Monoclinic Ga2Al3BN6 from first principles

The starting structure is that of AlN (P6_3mc), with 1/6 of the Al replaced by B and 1/3 of the Al replaced by Ga in one ordered arrangement.

PBE: plane-wave DFT, gave the structure
PBE0: hybrid DFT, at the PBE geometry
PET-MAD-S 1.6: machine-learned potential, relaxed for itself

Computing times, on virtual CPUs of a shared Intel Xeon (Granite Rapids) server
Method | k-points | One run
PBE | 9×9×4 | 2.5 min on 1 CPU
r2SCAN | 9×9×4 | 2.1 min on 1 CPU
PBE0 | 5×5×2 | 6.1 min on 1 CPU
PET-MAD-S 1.6 | n/a | under 1 s on 1 CPU
One run is the wall time to compute the 12-atom cell from scratch, at fixed geometry with those k-points, plus any analysis of its bands, orbitals and charges, which differs between methods.

A machine-learned potential finds that this structure, once disturbed, distorts and gains at least 31 meV per atom.

The crystal is monoclinic (Cm). Its primitive cell in POSCAR format:
Ga2Al3BN6
1.0
5.6205 -1.5352 -0.0439
5.6205 1.5352 -0.0439
-1.8683 0 7.104
B N Al Ga
1 6 3 2
Direct
0.5535 0.5535 0.0975
0.7428 0.7428 0.6077
0.0096 0.0096 0.642
0.0662 0.0662 0.2292
0.3531 0.3531 0.3156
0.418 0.418 0.951
0.6683 0.6683 0.0028
0.948 0.948 0.3769
0.2732 0.2732 0.0629
0.8963 0.8963 0.7893
0.6097 0.6097 0.727
0.2212 0.2212 0.438

Property | Method and value
Band gap (eV) | PBE gives 3.25, PBE0 gives 5.29
Formation energy (eV/atom) | PBE gives −0.856, PET-MAD-S 1.6 gives −1.099
Volume per atom (Å³) | PBE gives 10.20, PET-MAD-S 1.6 gives 9.94
Harmonic-mean electron mass (m_e) | PBE gives 0.292
Harmonic-mean hole mass (m_e) | PBE gives 0.69

In PBE the gap is direct; the valence edge is mainly N p.

At 0 K, PET-MAD-S 1.6 finds it unstable, with imaginary vibration at the zone centre (down to 174i cm⁻¹).